Relaxed structures: C5H9NO3S

Hydrostatic pressure was applied to C5H9NO3S. The atoms and the lattice relaxed at each pressure.

C5H9NO3S (P1), relaxed in r2SCAN+D3(BJ) (our DFT code):
19
Lattice="4.9942 -0.0226 0.0455 -1.2249 5.5779 0.0431 -1.4507 -0.9751 6.1355" pbc="T T T"
O 3.441 3.497 0.241
H 1.725 5.119 0.226
H 0.797 0.714 0.556
C 3.031 4.098 1.217
O 2.069 4.992 1.199
H 4.009 1.781 2.094
H -0.283 4.099 2.449
C -1.35 3.86 2.535
C 3.558 2.345 2.906
S 1.865 1.724 3.074
H 3.404 -0.462 3.424
N -1.918 4.692 3.576
H -0.888 2.175 3.778
H 1.605 2.309 4.262
C -0.076 -0.733 4.708
O -0.218 4.264 4.975
H 3.266 0.428 5.507
C -0.701 0.189 5.702
H -0.101 1.102 5.752

C5H9NO3S (P1), relaxed in rVV10 (our DFT code):
19
Lattice="4.9879 -0.0678 0.055 -1.2731 5.5971 -0.0075 -1.4291 -1.0172 6.1943" pbc="T T T"
O 3.398 3.44 0.208
H 1.66 5.091 0.203
H 0.78 0.765 0.567
C 2.987 4.045 1.196
O 2.009 4.946 1.185
H 4.006 1.722 2.076
H -0.304 4.114 2.419
C -1.374 3.855 2.512
C 3.556 2.285 2.899
S 1.864 1.619 3.099
H 3.411 -0.511 3.462
N -1.953 4.688 3.566
H -0.861 2.172 3.758
H 1.615 2.203 4.304
C -0.073 -0.763 4.766
O -0.261 4.233 4.999
H 3.247 0.36 5.568
C -0.703 0.178 5.755
H -0.111 1.106 5.782

C5H9NO3S (P1), relaxed in HSE06+D3(BJ) (our DFT code):
19
Lattice="5.0451 -0.0218 -0.0138 -1.2362 5.6645 0.0021 -1.5395 -1.0525 6.2058" pbc="T T T"
O 3.395 3.481 0.206
H 1.756 5.187 0.179
H 0.777 0.752 0.508
O 2.109 5.051 1.135
C 3.021 4.117 1.166
H 4.006 1.815 2.044
H -0.349 4.128 2.45
C -1.414 3.884 2.544
C 3.561 2.376 2.862
S 1.891 1.729 3.062
H 3.424 -0.492 3.38
N -1.981 4.72 3.573
H -0.913 2.212 3.78
H 1.646 2.273 4.269
C -0.142 -0.785 4.747
O -0.312 4.294 4.996
H 3.253 0.402 5.443
C -0.775 0.148 5.723
H -0.161 1.049 5.783

C5H9NO3S (P1), relaxed in optB88-vdW (CP2K):
19
Lattice="4.9769 -0.0507 0.0608 -1.2515 5.5732 0.0115 -1.4218 -0.996 6.1708" pbc="T T T"
O 3.449 3.492 0.209
H 1.658 5.079 0.208
H 0.787 0.727 0.579
C 3.005 4.064 1.207
O 1.991 4.93 1.202
H 4.018 1.734 2.08
H -0.279 4.114 2.425
C -1.348 3.854 2.512
C 3.563 2.298 2.901
S 1.862 1.646 3.089
H 3.383 -0.499 3.47
N -1.933 4.679 3.572
H -0.854 2.164 3.76
H 1.62 2.238 4.287
C -0.065 -0.745 4.749
O -0.215 4.243 4.984
H 3.238 0.369 5.574
C -0.698 0.178 5.751
H -0.113 1.112 5.787

C5H9NO3S (P1), at 1.5 GPa, relaxed in r2SCAN+D3(BJ) (our DFT code) (doubtful: two programs disagree under rVV10):
19
Lattice="4.8482 -0.0595 0.1072 -1.2316 5.4056 0.0272 -1.3223 -0.9298 6.0295" pbc="T T T"
O 3.372 3.376 0.232
H 1.602 4.924 0.228
H 0.792 0.728 0.617
C 2.939 3.946 1.218
O 1.937 4.79 1.214
H 3.951 1.643 2.082
H -0.217 4.009 2.371
C -1.279 3.754 2.463
C 3.495 2.205 2.89
S 1.808 1.589 3.048
H 3.317 -0.464 3.446
N -1.857 4.567 3.509
H -0.813 2.075 3.704
H 1.538 2.212 4.214
C -0.01 -0.7 4.654
O -0.159 4.117 4.897
H 3.188 0.396 5.54
C -0.622 0.222 5.65
H -0.047 1.151 5.662

C5H9NO3S (P1), at 1.5 GPa, relaxed in rVV10 (our DFT code) (doubtful: two programs disagree under rVV10):
19
Lattice="4.8523 -0.1028 0.1111 -1.2794 5.4399 -0.0205 -1.3123 -0.9752 6.0955" pbc="T T T"
O 3.342 3.339 0.198
H 1.543 4.909 0.206
H 0.786 0.781 0.626
C 2.903 3.907 1.197
O 1.881 4.753 1.2
H 3.954 1.599 2.062
H -0.244 4.037 2.349
C -1.309 3.76 2.446
C 3.5 2.159 2.883
S 1.813 1.498 3.075
H 3.326 -0.517 3.482
N -1.898 4.574 3.505
H -0.789 2.083 3.689
H 1.555 2.117 4.26
C -0.013 -0.734 4.716
O -0.207 4.1 4.927
H 3.165 0.311 5.605
C -0.635 0.204 5.707
H -0.079 1.153 5.688

C5H9NO3S (P1), at 1.5 GPa, relaxed in HSE06+D3(BJ) (our DFT code):
19
Lattice="4.8604 -0.0776 0.0728 -1.2537 5.4547 -0.0065 -1.3666 -0.9808 6.0748" pbc="T T T"
O 3.324 3.348 0.21
H 1.593 4.944 0.206
H 0.774 0.766 0.588
C 2.908 3.935 1.185
O 1.933 4.799 1.174
H 3.933 1.648 2.042
H -0.267 4.029 2.365
C -1.325 3.764 2.464
C 3.48 2.202 2.857
S 1.814 1.56 3.042
H 3.321 -0.498 3.419
N -1.904 4.577 3.501
H -0.82 2.096 3.693
H 1.554 2.152 4.222
C -0.05 -0.737 4.683
O -0.238 4.124 4.913
H 3.155 0.35 5.502
C -0.671 0.195 5.66
H -0.094 1.121 5.664

C5H9NO3S (P1), at 1.5 GPa, relaxed in optB88-vdW (CP2K):
19
Lattice="4.851 -0.0851 0.1043 -1.2602 5.4178 0.0014 -1.3234 -0.9543 6.0909" pbc="T T T"
O 3.357 3.352 0.209
H 1.553 4.91 0.2
H 0.791 0.743 0.626
C 2.911 3.92 1.209
O 1.882 4.762 1.208
H -0.887 1.699 1.966
H -0.234 4.04 2.364
C -1.297 3.759 2.459
C 3.507 2.174 2.889
S 1.812 1.526 3.072
H 3.301 -0.494 3.481
N -1.893 4.568 3.522
H -0.789 2.08 3.706
H 1.565 2.141 4.257
C -0.02 -0.716 4.709
O -0.182 4.104 4.926
H 3.159 0.336 5.602
C -0.64 0.208 5.71
H -0.079 1.156 5.708

C5H9NO3S (P1), at 3 GPa, relaxed in r2SCAN+D3(BJ) (our DFT code) (doubtful: two programs disagree under rVV10):
19
Lattice="4.7615 -0.0774 0.1404 -1.2313 5.2974 0.0198 -1.2514 -0.9023 5.9583" pbc="T T T"
O 3.324 3.298 0.223
H 1.532 4.807 0.221
H 0.795 0.734 0.654
C 2.883 3.853 1.214
O 1.862 4.669 1.219
H -0.842 1.64 1.931
H -0.179 3.955 2.322
C -1.236 3.687 2.417
C 3.46 2.124 2.877
S 1.776 1.515 3.027
H 3.259 -0.462 3.451
N -1.821 4.488 3.466
H -0.769 2.016 3.661
H 1.502 2.16 4.178
C 0.026 -0.68 4.616
O -0.121 4.026 4.842
C -0.579 0.238 5.613
H 3.139 0.375 5.553
H -0.023 1.179 5.602

C5H9NO3S (P1), at 3 GPa, relaxed in rVV10 (our DFT code) (doubtful: two programs disagree under rVV10):
19
Lattice="4.7711 -0.1146 0.1427 -1.2732 5.3358 -0.0258 -1.2467 -0.9495 6.0257" pbc="T T T"
O 3.306 3.273 0.19
H 1.484 4.801 0.2
H 0.795 0.787 0.661
C 2.856 3.824 1.195
O 1.815 4.641 1.204
H -0.846 1.64 1.91
H -0.204 3.981 2.304
C -1.264 3.695 2.403
C 3.468 2.085 2.87
S 1.783 1.437 3.054
H 3.269 -0.515 3.489
N -1.86 4.496 3.465
H -0.747 2.024 3.648
H 1.52 2.079 4.224
C 0.021 -0.715 4.677
O -0.162 4.015 4.871
H 3.118 0.292 5.619
H -0.06 1.179 5.628
C -0.594 0.218 5.671

C5H9NO3S (P1), at 3 GPa, relaxed in HSE06+D3(BJ) (our DFT code):
19
Lattice="4.7631 -0.0941 0.1165 -1.249 5.3298 -0.0094 -1.2802 -0.9434 5.9917" pbc="T T T"
O 3.285 3.271 0.207
H 1.523 4.816 0.21
H 0.783 0.77 0.632
C 2.855 3.836 1.189
O 1.854 4.667 1.188
H -0.864 1.652 1.923
H -0.215 3.963 2.315
C -1.27 3.688 2.416
C 3.442 2.113 2.85
S 1.777 1.484 3.022
H 3.256 -0.495 3.435
N -1.855 4.488 3.457
H -0.771 2.026 3.647
H 1.508 2.107 4.183
C -0.001 -0.709 4.636
O -0.179 4.029 4.85
H 3.105 0.331 5.526
C -0.614 0.218 5.618
H -0.061 1.157 5.594

C5H9NO3S (P1), at 3 GPa, relaxed in optB88-vdW (CP2K):
19
Lattice="4.7751 -0.0986 0.1394 -1.2574 5.3183 -0.0036 -1.2541 -0.9269 6.0086" pbc="T T T"
O 3.319 3.283 0.196
H 1.501 4.811 0.193
H 0.799 0.752 0.664
C 2.87 3.838 1.203
O 1.83 4.661 1.211
H -0.837 1.637 1.923
H -0.194 3.983 2.314
C -1.254 3.695 2.41
C 3.476 2.101 2.876
S 1.783 1.465 3.047
H 3.253 -0.492 3.481
N -1.855 4.495 3.474
H -0.754 2.024 3.663
H 1.531 2.098 4.221
C 0.016 -0.696 4.661
O -0.14 4.023 4.864
H 3.124 0.322 5.61
H -0.051 1.185 5.638
C -0.593 0.226 5.664

C5H9NO3S (P1), at 4.5 GPa, relaxed in r2SCAN+D3(BJ) (our DFT code) (doubtful: two programs disagree under rVV10):
19
Lattice="4.7001 -0.0845 0.1667 -1.2251 5.2183 0.0179 -1.198 -0.8792 5.8953" pbc="T T T"
O 3.292 3.243 0.218
H 1.494 4.729 0.215
H 0.801 0.733 0.682
C 2.848 3.791 1.212
O 1.818 4.59 1.222
H -0.799 1.593 1.903
H -0.146 3.912 2.284
C -1.2 3.637 2.382
C 3.436 2.072 2.869
S 1.753 1.474 3.005
N -1.789 4.43 3.432
H 3.217 -0.459 3.454
H -0.743 1.975 3.633
H 1.47 2.14 4.14
C 0.057 -0.661 4.577
O -0.08 3.968 4.791
C -0.539 0.253 5.579
H 3.113 0.372 5.557
H 0.006 1.198 5.556

C5H9NO3S (P1), at 4.5 GPa, relaxed in rVV10 (our DFT code) (doubtful: two programs disagree under rVV10):
19
Lattice="4.7118 -0.1199 0.1658 -1.2652 5.2562 -0.0278 -1.1989 -0.9285 5.9683" pbc="T T T"
O 3.28 3.223 0.183
H 1.448 4.724 0.194
H 0.806 0.79 0.686
C 2.825 3.763 1.192
O 1.772 4.561 1.207
H -0.807 1.591 1.883
H -0.172 3.936 2.27
C -1.23 3.644 2.371
C 3.444 2.033 2.861
S 1.759 1.398 3.034
N -1.829 4.436 3.434
H 3.225 -0.511 3.492
H -0.721 1.98 3.621
H 1.492 2.06 4.191
C 0.047 -0.699 4.643
O -0.124 3.953 4.824
C -0.56 0.23 5.639
H 3.089 0.284 5.626
H -0.041 1.198 5.58

C5H9NO3S (P1), at 4.5 GPa, relaxed in HSE06+D3(BJ) (our DFT code):
19
Lattice="4.6957 -0.1026 0.1466 -1.2429 5.2388 -0.0086 -1.2204 -0.9139 5.9253" pbc="T T T"
O 3.256 3.215 0.205
H 1.48 4.727 0.21
H 0.79 0.769 0.662
C 2.82 3.767 1.192
O 1.804 4.576 1.197
H -0.817 1.599 1.894
H -0.178 3.915 2.279
C -1.23 3.633 2.381
C 3.417 2.054 2.845
S 1.75 1.437 3.001
H 3.21 -0.491 3.442
N -1.819 4.423 3.423
H -0.741 1.977 3.619
H 1.472 2.085 4.146
C 0.034 -0.685 4.596
O -0.132 3.965 4.799
H 3.076 0.326 5.534
H -0.034 1.182 5.543
C -0.572 0.235 5.582

C5H9NO3S (P1), at 4.5 GPa, relaxed in optB88-vdW (CP2K):
19
Lattice="4.714 -0.1105 0.1532 -1.2563 5.2356 -0.0124 -1.2166 -0.9138 5.9639" pbc="T T T"
O 3.303 3.236 0.18
H 1.451 4.716 0.173
H 0.809 0.763 0.686
C 2.833 3.768 1.191
O 1.771 4.557 1.202
H -0.811 1.584 1.892
H -0.172 3.934 2.287
C -1.229 3.64 2.38
C 3.443 2.037 2.857
S 1.753 1.412 3.03
N -1.839 4.429 3.443
H 3.202 -0.495 3.476
H -0.728 1.974 3.631
H 1.507 2.056 4.199
C 0.03 -0.685 4.636
O -0.123 3.951 4.822
C -0.574 0.234 5.64
H 3.076 0.296 5.615
H -0.054 1.202 5.593
